Relaxed structures: Cu2ZnSnS4

In Cu2ZnSnS4, one Sn atom in 5 was replaced by Ti or Se. All runs used one cell of 40 atoms, in which the atoms and the lattice relaxed.

Ti substituting for Sn in Cu2ZnSnS4 (I-4), 1 in 5, relaxed in HSE06:
{"group": "I-4", "cell": {"a": 12.158, "c": 10.836}, "sites": [["Cu", "2a", 0, 0, 0], ["Cu", "2c", 0, 0.5, 0.25], ["Cu", "8g", 0.0986, 0.6987, 0.5039], ["Cu", "8g", 0.0994, 0.2019, 0.7492], ["S", "8g", 0.0459, 0.8501, 0.8772], ["S", "8g", 0.0484, 0.3535, 0.6292], ["S", "8g", 0.0493, 0.3549, 0.1209], ["S", "8g", 0.0558, 0.8494, 0.3794], ["S", "8g", 0.2467, 0.2489, 0.8781], ["Sn", "8g", 0.0985, 0.2007, 0.2502], ["Ti", "2d", 0, 0.5, 0.75], ["Zn", "2b", 0, 0, 0.5], ["Zn", "8g", 0.1002, 0.6987, 0.9975]]}

Ti substituting for Sn in Cu2ZnSnS4 (I-4), 1 in 5, relaxed in PBEsol:
{"group": "I-4", "cell": {"a": 11.969, "c": 10.711}, "sites": [["Cu", "2a", 0, 0, 0], ["Cu", "2c", 0, 0.5, 0.25], ["Cu", "8g", 0.0989, 0.6986, 0.5042], ["Cu", "8g", 0.0995, 0.2022, 0.749], ["S", "8g", 0.0407, 0.8501, 0.8791], ["S", "8g", 0.0476, 0.3494, 0.628], ["S", "8g", 0.0495, 0.3598, 0.1189], ["S", "8g", 0.0612, 0.8491, 0.3818], ["S", "8g", 0.242, 0.2488, 0.8797], ["Sn", "8g", 0.0981, 0.2005, 0.2501], ["Ti", "2d", 0, 0.5, 0.75], ["Zn", "2b", 0, 0, 0.5], ["Zn", "8g", 0.1006, 0.698, 0.9969]]}

Ti substituting for Sn in Cu2ZnSnS4 (I-4), 1 in 5, relaxed in r2SCAN:
{"group": "I-4", "cell": {"a": 12.063, "c": 10.784}, "sites": [["Cu", "2a", 0, 0, 0], ["Cu", "2c", 0, 0.5, 0.25], ["Cu", "8g", 0.0985, 0.6987, 0.5041], ["Cu", "8g", 0.0993, 0.2024, 0.7489], ["S", "8g", 0.0428, 0.85, 0.8784], ["S", "8g", 0.0481, 0.3506, 0.6279], ["S", "8g", 0.0493, 0.3578, 0.1198], ["S", "8g", 0.059, 0.8494, 0.3807], ["S", "8g", 0.2438, 0.2488, 0.879], ["Sn", "8g", 0.0984, 0.2005, 0.2501], ["Ti", "2d", 0, 0.5, 0.75], ["Zn", "2b", 0, 0, 0.5], ["Zn", "8g", 0.1005, 0.6982, 0.9972]]}

Ti substituting for Sn in Cu2ZnSnS4 (I-4), 1 in 5, relaxed in r2SCAN+SOC:
{"group": "I-4", "cell": {"a": 12.063, "c": 10.782}, "sites": [["Cu", "2a", 0, 0, 0], ["Cu", "2c", 0, 0.5, 0.25], ["Cu", "8g", 0.0986, 0.6987, 0.5041], ["Cu", "8g", 0.0993, 0.2024, 0.7489], ["S", "8g", 0.0428, 0.85, 0.8784], ["S", "8g", 0.0481, 0.3506, 0.6279], ["S", "8g", 0.0493, 0.3577, 0.1198], ["S", "8g", 0.059, 0.8494, 0.3807], ["S", "8g", 0.2438, 0.2488, 0.879], ["Sn", "8g", 0.0984, 0.2005, 0.2501], ["Ti", "2d", 0, 0.5, 0.75], ["Zn", "2b", 0, 0, 0.5], ["Zn", "8g", 0.1005, 0.6982, 0.9972]]}

Se substituting for Sn in Cu2ZnSnS4 (I-4), 1 in 5, relaxed in HSE06:
{"group": "I-4", "cell": {"a": 12.197, "c": 10.857}, "sites": [["Cu", "2a", 0, 0, 0], ["Cu", "2c", 0, 0.5, 0.25], ["Cu", "8g", 0.0985, 0.6999, 0.5018], ["Cu", "8g", 0.0997, 0.2015, 0.7488], ["S", "8g", 0.0459, 0.8498, 0.8777], ["S", "8g", 0.0498, 0.3545, 0.1217], ["S", "8g", 0.0501, 0.3438, 0.6216], ["S", "8g", 0.0545, 0.8501, 0.378], ["S", "8g", 0.2458, 0.2492, 0.8781], ["Se", "2d", 0, 0.5, 0.75], ["Sn", "8g", 0.1, 0.2004, 0.25], ["Zn", "2b", 0, 0, 0.5], ["Zn", "8g", 0.0998, 0.6993, 0.999]]}

Se substituting for Sn in Cu2ZnSnS4 (I-4), 1 in 5, relaxed in PBEsol:
{"group": "I-4", "cell": {"a": 12.025, "c": 10.72}, "sites": [["Cu", "2a", 0, 0, 0], ["Cu", "2c", 0, 0.5, 0.25], ["Cu", "8g", 0.0986, 0.6999, 0.5022], ["Cu", "8g", 0.0997, 0.201, 0.7491], ["S", "8g", 0.041, 0.8501, 0.8797], ["S", "8g", 0.0501, 0.3383, 0.6198], ["S", "8g", 0.0501, 0.3596, 0.1196], ["S", "8g", 0.0595, 0.8499, 0.3801], ["S", "8g", 0.2407, 0.2489, 0.8804], ["Se", "2d", 0, 0.5, 0.75], ["Sn", "8g", 0.1002, 0.2006, 0.2503], ["Zn", "2b", 0, 0, 0.5], ["Zn", "8g", 0.0996, 0.6987, 0.9982]]}

Se substituting for Sn in Cu2ZnSnS4 (I-4), 1 in 5, relaxed in r2SCAN:
{"group": "I-4", "cell": {"a": 12.117, "c": 10.797}, "sites": [["Cu", "2a", 0, 0, 0], ["Cu", "2c", 0, 0.5, 0.25], ["Cu", "8g", 0.0977, 0.7003, 0.5021], ["Cu", "8g", 0.0994, 0.2015, 0.7482], ["S", "8g", 0.0429, 0.8498, 0.8791], ["S", "8g", 0.0501, 0.3575, 0.1205], ["S", "8g", 0.0505, 0.3389, 0.6192], ["S", "8g", 0.0571, 0.8503, 0.3788], ["S", "8g", 0.2424, 0.2491, 0.8794], ["Se", "2d", 0, 0.5, 0.75], ["Sn", "8g", 0.1006, 0.2005, 0.2499], ["Zn", "2b", 0, 0, 0.5], ["Zn", "8g", 0.0998, 0.6987, 0.9987]]}

Se substituting for Sn in Cu2ZnSnS4 (I-4), 1 in 5, relaxed in r2SCAN+SOC:
{"group": "I-4", "cell": {"a": 12.118, "c": 10.792}, "sites": [["Cu", "2a", 0, 0, 0], ["Cu", "2c", 0, 0.5, 0.25], ["Cu", "8g", 0.0977, 0.7002, 0.5022], ["Cu", "8g", 0.0995, 0.2014, 0.7482], ["S", "8g", 0.043, 0.8498, 0.8791], ["S", "8g", 0.0501, 0.3575, 0.1205], ["S", "8g", 0.0505, 0.3388, 0.6193], ["S", "8g", 0.057, 0.8502, 0.3788], ["S", "8g", 0.2424, 0.2491, 0.8794], ["Se", "2d", 0, 0.5, 0.75], ["Sn", "8g", 0.1006, 0.2006, 0.2499], ["Zn", "2b", 0, 0, 0.5], ["Zn", "8g", 0.0998, 0.6987, 0.9986]]}
